Relaxed structures: NbN

In NbN, every Nb atom was replaced by V, Ta or W. Each began in the structure of NbN, and the atoms and the lattice relaxed within its symmetry.

VN (P-6m2), held on the lattice of NbN, relaxed in PBE:
{"group": "P-6m2", "cell": {"a": 2.961, "c": 2.882}, "sites": [["N", "1a", 0, 0, 0], ["V", "1d", "1/3", "2/3", 0.5]]}
